Orthorhombic KNa4CoO4 from first principles

The starting structure is that of Na5MnO4 (Pmn21), with Mn replaced by Co, and the Na on one of its sites replaced by K.

VASP relaxed the atoms and the lattice in PBE+U, with PBE PAW potentials (O, Na_pv, K_sv, Co), a 520 eV cutoff, Gaussian smearing of 0.05 eV, U = 3.32 eV on Co d and 3×4×4 k-points along the computed cell's own vectors. r2SCAN was run once at that geometry, with no U, from the same starting spins. The spins are collinear and spin–orbit coupling is left out, so no moment has an orbital part. An atom's moment is the part within a sphere round it, so the atoms' moments needn't add up to the cell's. In a test, such moments on V to Ni lay typically 0.2 to 0.4 μB from measured ordered moments. In a test, a search of spin orders like the one below ended with antiparallel spins for three in four known antiferromagnets, and with parallel ones for seven in eight ferromagnets.

Computing times, on virtual CPUs of a shared server
Method | k-points | Work | Runs | Total CPU time
PBE+U (VASP) | 3×4×4 | 1 cell of 20 atoms, relaxed | 12 | 5.4 h
r2SCAN (VASP) | 3×4×4 | 1 cell of 20 atoms, fixed geometry | 1 | 67 min
A total includes any relaxation, mostly from another method's geometry, and further runs for band edges, spin states, other properties or references, whose cells and meshes can differ.

The PBE+U formation energy is against the pure elements, each relaxed by the same method but with no U on Co. It includes the fitted corrections of Wang et al. (2021) that the Materials Project uses: −0.687 eV for each O and −1.638 eV for each Co. In a test on known compounds, such values lay typically 0.05 eV per atom from measured enthalpies, and over 0.18 in one case of ten. It doesn't show whether the crystal is stable against other compounds.

The crystal is orthorhombic (Pmn21). Its 20-atom cell in POSCAR format:
KNa4CoO4
1.0
8.1913 0 0
0 6.0604 0
0 0 6.0393
O Na K Co
8 8 2 2
Direct
0.5 0.8797 0.6433
0 0.1203 0.1433
0.5 0.2002 0.1909
0 0.7998 0.6909
0.7043 0.2781 0.5917
0.7957 0.7219 0.0917
0.2043 0.7219 0.0917
0.2957 0.2781 0.5917
0.7013 0.6217 0.7453
0.2013 0.3783 0.2453
0.2987 0.6217 0.7453
0.7987 0.3783 0.2453
0.1752 0.9438 0.4181
0.8248 0.9438 0.4181
0.6752 0.0562 0.9181
0.3248 0.0562 0.9181
0.5 0.6756 0.2488
0 0.3244 0.7488
0.5 0.1666 0.4995
0 0.8334 0.9995

Spin moments in μB, in the same order of atoms:
PBE+U: 0.16 −0.16 0.21 −0.21 0.19 −0.19 −0.19 0.19 0.00 0.00 0.00 0.00 0.00 0.00 0.00 0.00 −0.01 0.01 2.96 −2.96
r2SCAN: 0.18 −0.18 0.23 −0.23 0.21 −0.21 −0.21 0.21 0.00 0.00 0.00 0.00 0.00 0.00 0.00 0.00 −0.01 0.01 2.92 −2.92

Property | Method and value
Net spin moment of the 20-atom cell | PBE+U gives 0.00 μB, r2SCAN gives 0.00 μB
Formation energy | PBE+U gives −1.525 eV/atom
Volume | PBE+U gives 14.99 Å³ per atom

In PBE+U the state given has antiparallel spins that cancel, and a gap at the computed k-points. Its spins started with sizes of 4 μB on Co. The crystal was first relaxed from a start with parallel spins, and one other pattern of signs was then tried at that geometry. That lay 3 meV per atom of Co below the first state, so it was relaxed in its turn and is the one given. The first had parallel spins, with a net moment of 8.00 μB for this cell. So small a difference leaves the true order open. The same was done from low starting moments on Co, which ended 32 meV per atom higher, with up to 1.8 μB on Co. The relaxation kept the symmetry of the atoms and their starting spins. Any distortions of under 0.02 Å were then averaged out.